Relaxed structures: In2Ga2AlAs5

One point defect at a time was put into In2Ga2AlAs5: Ga vacancy; As vacancy (next to 2 Ga and 2 In); As-on-In antisite. The perfect cell has 30 atoms. Its lattice was held, and the atoms relaxed.

In2Ga2AlAs5 (I-4m2), relaxed in r2SCAN+D4:
{"group": "I-4m2", "cell": {"a": 4.112, "c": 29.19}, "sites": [["Al", "2a", 0, 0, 0], ["As", "2c", 0, 0.5, 0.25], ["As", "4f", 0, 0.5, 0.0464], ["As", "4f", 0, 0.5, 0.6563], ["Ga", "4e", 0, 0, 0.2029], ["In", "4e", 0, 0, 0.3986]]}

A neutral Ga vacancy in In2Ga2AlAs5 (I-4m2), 30-atom cell, relaxed in r2SCAN:
29
Lattice="-4.1269 -4.1269 0 8.2538 -4.1269 0 -2.0635 -2.0635 14.6479" pbc="T T T"
As 0.005 -6.194 1.358
As 4.127 -6.19 1.369
As -0.005 -2.06 1.358
In 2.062 -6.187 2.996
In -2.062 -2.067 2.996
In 2.063 -2.063 2.988
As -2.05 -4.127 4.631
As 2.05 -4.127 4.631
As 6.19 -4.127 4.622
Ga -4.111 -4.151 6.011
Ga 4.111 -4.102 6.011
Ga 0 -4.127 6.082
As 4.127 -6.19 7.343
As -0.001 -6.209 7.443
As 0.001 -2.045 7.443
Ga 2.07 -6.17 8.774
Ga -2.07 -2.084 8.774
As -2.07 -4.284 9.856
As 2.07 -3.97 9.856
As 2.063 -8.254 10.118
In 0 -4.127 11.513
In -0.105 -8.246 11.614
In -4.022 -4.135 11.614
As -4.127 -6.214 13.237
As 0 -6.166 13.237
As 4.127 -6.19 13.256
Al 2.069 -10.308 14.62
Al -2.063 -6.19 14.614
Al 2.058 -6.199 14.62

A neutral Ga vacancy in In2Ga2AlAs5 (I-4m2), 30-atom cell, relaxed in PBEsol:
29
Lattice="-4.1212 -4.1212 0 8.2431 -4.1218 0 -2.0606 -2.0606 14.5895" pbc="T T T"
As 0.005 -6.191 1.36
As 4.122 -6.182 1.368
As -0.005 -2.052 1.36
In 2.062 -6.184 2.998
In 6.182 -6.181 2.998
In 2.061 -2.061 2.997
As -2.034 -4.114 4.64
As 2.034 -4.129 4.64
As 6.182 -4.122 4.637
Ga -4.099 -4.171 6.016
Ga 4.099 -4.071 6.016
Ga 0 -4.121 6.117
As 4.122 -6.182 7.313
As -0.109 -6.205 7.512
As 0.11 -2.038 7.512
Ga 2.052 -6.152 8.716
Ga -2.051 -2.091 8.716
As -2.065 -4.348 9.73
As 2.066 -3.894 9.73
As 2.061 -8.243 10.064
In 0 -4.121 11.424
In -0.123 -8.227 11.534
In -3.998 -4.137 11.534
As -4.12 -6.212 13.155
As -0.001 -6.152 13.155
As 4.122 -6.182 13.165
Al 2.065 -10.291 14.548
Al 2.058 -6.194 14.548
Al -2.06 -6.182 14.551

A neutral Ga vacancy in In2Ga2AlAs5 (I-4m2), 30-atom cell, relaxed in r2SCAN+D4:
29
Lattice="-4.1117 -4.1117 0 8.2233 -4.1117 0 -2.0558 -2.0558 14.595" pbc="T T T"
As 0.005 -6.173 1.354
As 4.112 -6.167 1.364
As -0.005 -2.05 1.354
In 2.055 -6.166 2.991
In -2.055 -2.058 2.991
In 2.056 -2.056 2.984
As -2.037 -4.109 4.624
As 2.037 -4.114 4.624
As 6.167 -4.112 4.619
Ga -4.092 -4.143 5.999
Ga 4.092 -4.08 5.999
Ga 0 -4.112 6.079
As 4.112 -6.168 7.315
As -0.033 -6.188 7.443
As 0.033 -2.035 7.443
Ga 2.059 -6.147 8.734
Ga -2.059 -2.076 8.734
As -2.063 -4.286 9.791
As 2.063 -3.937 9.791
As 2.056 -8.223 10.078
In 0 -4.112 11.456
In -0.111 -8.213 11.563
In -4.001 -4.122 11.563
As -4.111 -6.194 13.182
As 4.112 -6.167 13.199
As -0.001 -6.141 13.182
Al 2.061 -10.269 14.563
Al -2.056 -6.167 14.561
Al 2.051 -6.178 14.563

A neutral As vacancy (next to 2 Ga and 2 In) in In2Ga2AlAs5 (I-4m2), 30-atom cell, relaxed in r2SCAN:
29
Lattice="-4.1269 -4.1269 0 8.2538 -4.1269 0 -2.0635 -2.0635 14.6479" pbc="T T T"
Al 4.113 -4.194 0.005
As -0.008 -6.191 1.317
As 4.124 -6.259 1.356
As -0.014 -2.072 1.361
In 2.031 -6.215 2.956
In 6.177 -6.185 2.98
In 2.064 -2.041 2.964
As -2.122 -4.107 4.621
As 2.034 -4.129 4.574
As 6.121 -4.126 4.621
Ga -0.028 -4.112 5.943
Ga 4.043 -8.185 6.003
Ga 4.056 -4.165 6.007
As -0.036 -6.187 7.36
As -0.092 -2.042 7.369
As 3.988 -6.161 7.494
Ga -2.117 -5.742 8.524
Ga 6.108 -6.168 8.802
Ga 1.881 -6.099 8.997
As 1.901 -8.272 10.2
As -1.882 -4.075 10.23
In 0.714 -4.295 11.357
In -0.323 -8.258 11.729
In -4.142 -4.197 11.724
As -4.065 -6.372 13.16
As 0.034 -6.125 13.236
As 4.114 -6.234 13.302
Al -2.056 -6.16 14.581
Al -2.007 -2.118 14.573

A neutral As vacancy (next to 2 Ga and 2 In) in In2Ga2AlAs5 (I-4m2), 30-atom cell, relaxed in PBEsol:
29
Lattice="-4.1212 -4.1212 0 8.2431 -4.1218 0 -2.0606 -2.0606 14.5895" pbc="T T T"
Al 4.097 -4.188 0
As 4.116 -6.255 1.349
As -0.01 -6.178 1.308
As -0.02 -2.07 1.355
In 2.026 -6.206 2.944
In 6.165 -6.175 2.971
In 2.058 -2.036 2.951
As -2.125 -4.1 4.606
As 2.033 -4.121 4.556
As 6.111 -4.119 4.605
Ga -0.031 -4.109 5.926
Ga 4.036 -8.175 5.992
Ga 4.053 -4.159 5.991
As -0.034 -6.178 7.345
As -0.095 -2.044 7.346
As 3.973 -6.148 7.481
Ga -2.118 -5.754 8.527
Ga 6.098 -6.166 8.77
Ga 1.877 -6.078 8.979
As 1.91 -8.256 10.162
As -1.871 -4.06 10.214
In 0.742 -4.296 11.246
In -0.306 -8.239 11.677
In -4.134 -4.198 11.689
As -4.057 -6.4 13.077
As 4.103 -6.221 13.246
As 0.031 -6.088 13.155
Al -2.057 -6.15 14.507
Al -1.997 -2.118 14.502

A neutral As vacancy (next to 2 Ga and 2 In) in In2Ga2AlAs5 (I-4m2), 30-atom cell, relaxed in r2SCAN+D4:
29
Lattice="-4.1117 -4.1117 0 8.2233 -4.1117 0 -2.0558 -2.0558 14.595" pbc="T T T"
Al 4.098 -4.176 0.003
As -0.007 -6.166 1.312
As 4.11 -6.236 1.348
As -0.014 -2.063 1.354
In 2.025 -6.193 2.946
In 6.155 -6.162 2.97
In 2.056 -2.032 2.955
As -2.118 -4.091 4.61
As 2.026 -4.114 4.56
As 6.097 -4.112 4.608
Ga -0.03 -4.1 5.926
Ga 4.026 -8.156 5.989
Ga 4.041 -4.152 5.988
As -0.037 -6.168 7.339
As -0.093 -2.04 7.348
As 3.967 -6.137 7.475
Ga -2.111 -5.734 8.507
Ga 6.083 -6.146 8.772
Ga 1.869 -6.069 8.971
As 1.897 -8.239 10.162
As -1.872 -4.06 10.198
In 0.722 -4.282 11.29
In -0.324 -8.22 11.676
In -4.125 -4.18 11.683
As -4.048 -6.357 13.102
As 0.036 -6.093 13.179
As 4.099 -6.204 13.251
Al -2.047 -6.136 14.522
Al -1.996 -2.11 14.514

A neutral As-on-In antisite in In2Ga2AlAs5 (I-4m2), 30-atom cell, relaxed in r2SCAN:
30
Lattice="-4.1269 -4.1269 0 8.2538 -4.1269 0 -2.0635 -2.0635 14.6479" pbc="T T T"
Al -4.117 -4.125 0.004
Al -0.01 -4.128 0.004
Al 4.127 -4.127 0.018
As -0.003 -6.187 1.362
As 4.13 -6.194 1.362
As 0 -2.063 1.357
In 2.063 -6.19 2.97
In -2.062 -2.061 2.972
In 2.062 -2.066 2.972
As -2.063 -4.127 4.575
As 2.065 -4.129 4.577
As 6.189 -4.125 4.577
Ga -4.128 -4.128 5.938
Ga 0.001 -4.126 5.938
Ga 4.127 -4.127 5.941
As -0.003 -6.187 7.319
As 4.13 -6.194 7.319
As 0 -2.063 7.323
Ga -2.062 -6.177 8.699
Ga 2.063 -6.19 8.686
Ga -2.065 -2.077 8.699
As 2.037 -8.254 10.054
As -2.063 -4.127 10.085
As 2.09 -4.127 10.054
As 0 -8.254 11.681
In 4.102 -8.234 11.678
In 0.025 -4.146 11.678
As -4.127 -6.19 13.277
As 0.001 -6.2 13.314
As 4.126 -6.181 13.314

A neutral As-on-In antisite in In2Ga2AlAs5 (I-4m2), 30-atom cell, relaxed in PBEsol:
30
Lattice="-4.1212 -4.1212 0 8.2431 -4.1218 0 -2.0606 -2.0606 14.5895" pbc="T T T"
Al -4.11 -4.119 0.002
Al -0.011 -4.123 0.002
Al 4.122 -4.122 0.017
As -0.003 -6.179 1.359
As 4.125 -6.185 1.359
As 0 -2.061 1.353
In 2.061 -6.182 2.959
In -2.059 -2.058 2.96
In 2.059 -2.063 2.96
As -2.06 -4.121 4.555
As 2.062 -4.123 4.558
As 6.181 -4.12 4.558
Ga -4.122 -4.123 5.915
Ga 0.001 -4.119 5.915
Ga 4.122 -4.122 5.919
As -0.003 -6.178 7.291
As 4.125 -6.187 7.291
As 0 -2.061 7.297
Ga -2.058 -6.167 8.667
Ga 2.061 -6.182 8.654
Ga -2.063 -2.075 8.667
As 2.028 -8.244 10.019
As -2.06 -4.121 10.049
As 2.094 -4.121 10.019
As 0 -8.243 11.635
In 4.095 -8.221 11.63
In 0.027 -4.143 11.63
As -4.121 -6.182 13.218
As 0.001 -6.201 13.251
As 4.121 -6.163 13.251

A neutral As-on-In antisite in In2Ga2AlAs5 (I-4m2), 30-atom cell, relaxed in r2SCAN+D4:
30
Lattice="-4.1117 -4.1117 0 8.2233 -4.1117 0 -2.0558 -2.0558 14.595" pbc="T T T"
Al -4.101 -4.11 0.003
Al -0.01 -4.113 0.003
Al 4.112 -4.112 0.018
As -0.003 -6.164 1.357
As 4.115 -6.171 1.357
As 0 -2.056 1.352
In 2.056 -6.168 2.961
In -2.054 -2.053 2.963
In 2.054 -2.059 2.963
As -2.056 -4.112 4.561
As 2.057 -4.114 4.563
As 6.166 -4.11 4.563
Ga -4.113 -4.113 5.918
Ga 0.001 -4.11 5.918
Ga 4.112 -4.112 5.922
As -0.004 -6.164 7.292
As 4.115 -6.171 7.292
As 0 -2.056 7.297
Ga -2.054 -6.153 8.668
Ga 2.056 -6.168 8.653
Ga -2.057 -2.07 8.668
As 2.029 -8.223 10.014
As -2.056 -4.112 10.048
As 2.083 -4.112 10.014
As 0 -8.223 11.637
In 4.085 -8.203 11.634
In 0.026 -4.132 11.634
As -4.112 -6.168 13.227
As 0.001 -6.178 13.266
As 4.11 -6.157 13.266
